Relaxed structures: Hf2Sn

In Hf2Sn, every Hf atom was replaced by Ti, Zr or Nb. Each began in the structure of Hf2Sn, and the atoms and the lattice relaxed within its symmetry.

Hf2Sn (Cmmm), relaxed in SG4 (VASP):
{"group": "Cmmm", "cell": {"a": 4.452, "b": 14.015, "c": 4.037}, "sites": [["Hf", "2a", 0, 0, 0], ["Hf", "2c", 0, 0.5, 0.5], ["Hf", "4i", 0, 0.3282, 0], ["Sn", "4j", 0, 0.1562, 0.5]]}

Hf2Sn (Cmmm), relaxed in HISS+SOC (our DFT code):
{"group": "Cmmm", "cell": {"a": 4.476, "b": 14.139, "c": 4.075}, "sites": [["Hf", "2a", 0, 0, 0], ["Hf", "2c", 0, 0.5, 0.5], ["Hf", "4i", 0, 0.3283, 0], ["Sn", "4j", 0, 0.155, 0.5]]}

Hf2Sn (Cmmm), relaxed in optB88-vdW (CP2K):
{"group": "Cmmm", "cell": {"a": 4.477, "b": 14.318, "c": 4.138}, "sites": [["Hf", "2a", 0, 0, 0], ["Hf", "2c", 0, 0.5, 0.5], ["Hf", "4i", 0, 0.3279, 0], ["Sn", "4j", 0, 0.1547, 0.5]]}

Ti2Sn (Cmmm), relaxed in r2SCAN (our DFT code):
{"group": "Cmmm", "cell": {"a": 4.237, "b": 13.471, "c": 3.851}, "sites": [["Sn", "4j", 0, 0.1546, 0.5], ["Ti", "2a", 0, 0, 0], ["Ti", "2c", 0, 0.5, 0.5], ["Ti", "4i", 0, 0.329, 0]]}

Ti2Sn (Cmmm), relaxed in PBEsol (our DFT code):
{"group": "Cmmm", "cell": {"a": 4.215, "b": 13.351, "c": 3.799}, "sites": [["Sn", "4j", 0, 0.155, 0.5], ["Ti", "2a", 0, 0, 0], ["Ti", "2c", 0, 0.5, 0.5], ["Ti", "4i", 0, 0.3291, 0]]}

Ti2Sn (Cmmm), relaxed in SG4 (VASP):
{"group": "Cmmm", "cell": {"a": 4.223, "b": 13.341, "c": 3.802}, "sites": [["Sn", "4j", 0, 0.1553, 0.5], ["Ti", "2a", 0, 0, 0], ["Ti", "2c", 0, 0.5, 0.5], ["Ti", "4i", 0, 0.3292, 0]]}

Ti2Sn (Cmmm), relaxed in r2SCAN+rVV10 (our DFT code):
{"group": "Cmmm", "cell": {"a": 4.226, "b": 13.422, "c": 3.838}, "sites": [["Sn", "4j", 0, 0.1549, 0.5], ["Ti", "2a", 0, 0, 0], ["Ti", "2c", 0, 0.5, 0.5], ["Ti", "4i", 0, 0.329, 0]]}

Ti2Sn (Cmmm), relaxed in HSE06 (our DFT code):
{"group": "Cmmm", "cell": {"a": 4.223, "b": 13.416, "c": 3.836}, "sites": [["Sn", "4j", 0, 0.155, 0.5], ["Ti", "2a", 0, 0, 0], ["Ti", "2c", 0, 0.5, 0.5], ["Ti", "4i", 0, 0.3294, 0]]}

Zr2Sn (Cmmm), relaxed in PBEsol (our DFT code):
{"group": "Cmmm", "cell": {"a": 4.48, "b": 14.362, "c": 4.015}, "sites": [["Sn", "4j", 0, 0.1549, 0.5], ["Zr", "2a", 0, 0, 0], ["Zr", "2c", 0, 0.5, 0.5], ["Zr", "4i", 0, 0.3263, 0]]}

Zr2Sn (Cmmm), relaxed in SG4 (VASP):
{"group": "Cmmm", "cell": {"a": 4.493, "b": 14.352, "c": 4.018}, "sites": [["Sn", "4j", 0, 0.1551, 0.5], ["Zr", "2a", 0, 0, 0], ["Zr", "2c", 0, 0.5, 0.5], ["Zr", "4i", 0, 0.3264, 0]]}

Zr2Sn (Cmmm), relaxed in r2SCAN+rVV10 (our DFT code):
{"group": "Cmmm", "cell": {"a": 4.511, "b": 14.494, "c": 4.047}, "sites": [["Sn", "4j", 0, 0.1543, 0.5], ["Zr", "2a", 0, 0, 0], ["Zr", "2c", 0, 0.5, 0.5], ["Zr", "4i", 0, 0.3261, 0]]}

Zr2Sn (Cmmm), relaxed in HSE06 (our DFT code):
{"group": "Cmmm", "cell": {"a": 4.519, "b": 14.485, "c": 4.052}, "sites": [["Sn", "4j", 0, 0.1542, 0.5], ["Zr", "2a", 0, 0, 0], ["Zr", "2c", 0, 0.5, 0.5], ["Zr", "4i", 0, 0.3266, 0]]}

Nb2Sn (Cmmm), relaxed in PBEsol (our DFT code):
{"group": "Cmmm", "cell": {"a": 4.434, "b": 13.304, "c": 3.771}, "sites": [["Nb", "2a", 0, 0, 0], ["Nb", "2c", 0, 0.5, 0.5], ["Nb", "4i", 0, 0.3257, 0], ["Sn", "4j", 0, 0.1579, 0.5]]}

Nb2Sn (Cmmm), relaxed in SG4 (VASP):
{"group": "Cmmm", "cell": {"a": 4.433, "b": 13.283, "c": 3.773}, "sites": [["Nb", "2a", 0, 0, 0], ["Nb", "2c", 0, 0.5, 0.5], ["Nb", "4i", 0, 0.3259, 0], ["Sn", "4j", 0, 0.1581, 0.5]]}

Nb2Sn (Cmmm), relaxed in r2SCAN+rVV10 (our DFT code):
{"group": "Cmmm", "cell": {"a": 4.446, "b": 13.305, "c": 3.825}, "sites": [["Nb", "2a", 0, 0, 0], ["Nb", "2c", 0, 0.5, 0.5], ["Nb", "4i", 0, 0.3252, 0], ["Sn", "4j", 0, 0.1577, 0.5]]}

Nb2Sn (Cmmm), relaxed in HISS+SOC (our DFT code):
{"group": "Cmmm", "cell": {"a": 4.424, "b": 13.117, "c": 3.867}, "sites": [["Nb", "2a", 0, 0, 0], ["Nb", "2c", 0, 0.5, 0.5], ["Nb", "4i", 0, 0.3248, 0], ["Sn", "4j", 0, 0.1576, 0.5]]}

Nb2Sn (Cmmm), relaxed in HSE06 (our DFT code):
{"group": "Cmmm", "cell": {"a": 4.441, "b": 13.183, "c": 3.854}, "sites": [["Nb", "2a", 0, 0, 0], ["Nb", "2c", 0, 0.5, 0.5], ["Nb", "4i", 0, 0.3251, 0], ["Sn", "4j", 0, 0.1577, 0.5]]}

Nb2Sn (Cmmm), relaxed in optB88-vdW (CP2K):
{"group": "Cmmm", "cell": {"a": 4.484, "b": 13.459, "c": 3.885}, "sites": [["Nb", "2a", 0, 0, 0], ["Nb", "2c", 0, 0.5, 0.5], ["Nb", "4i", 0, 0.3257, 0], ["Sn", "4j", 0, 0.1569, 0.5]]}

Nb2Sn (Cmmm), held on the lattice of Hf2Sn, relaxed in r2SCAN (our DFT code):
{"group": "Cmmm", "cell": {"a": 4.473, "b": 14.166, "c": 4.074}, "sites": [["Nb", "2a", 0, 0, 0], ["Nb", "2c", 0, 0.5, 0.5], ["Nb", "4i", 0, 0.3213, 0], ["Sn", "4j", 0, 0.1534, 0.5]]}

Nb2Sn (Cmmm), held on the lattice of Hf2Sn, relaxed in PBEsol (our DFT code):
{"group": "Cmmm", "cell": {"a": 4.447, "b": 14.024, "c": 4.033}, "sites": [["Nb", "2a", 0, 0, 0], ["Nb", "2c", 0, 0.5, 0.5], ["Nb", "4i", 0, 0.3229, 0], ["Sn", "4j", 0, 0.1541, 0.5]]}

Nb2Sn (Cmmm), held on the lattice of Hf2Sn, relaxed in SG4 (VASP):
{"group": "Cmmm", "cell": {"a": 4.452, "b": 14.014, "c": 4.037}, "sites": [["Nb", "2a", 0, 0, 0], ["Nb", "2c", 0, 0.5, 0.5], ["Nb", "4i", 0, 0.3233, 0], ["Sn", "4j", 0, 0.1544, 0.5]]}

Nb2Sn (Cmmm), held on the lattice of Hf2Sn, relaxed in r2SCAN+rVV10 (our DFT code):
{"group": "Cmmm", "cell": {"a": 4.46, "b": 14.107, "c": 4.055}, "sites": [["Nb", "2a", 0, 0, 0], ["Nb", "2c", 0, 0.5, 0.5], ["Nb", "4i", 0, 0.3218, 0], ["Sn", "4j", 0, 0.1537, 0.5]]}

Nb2Sn (Cmmm), held on the lattice of Hf2Sn, relaxed in HSE06 (our DFT code):
{"group": "Cmmm", "cell": {"a": 4.491, "b": 14.174, "c": 4.079}, "sites": [["Nb", "2a", 0, 0, 0], ["Nb", "2c", 0, 0.5, 0.5], ["Nb", "4i", 0, 0.3194, 0], ["Sn", "4j", 0, 0.153, 0.5]]}
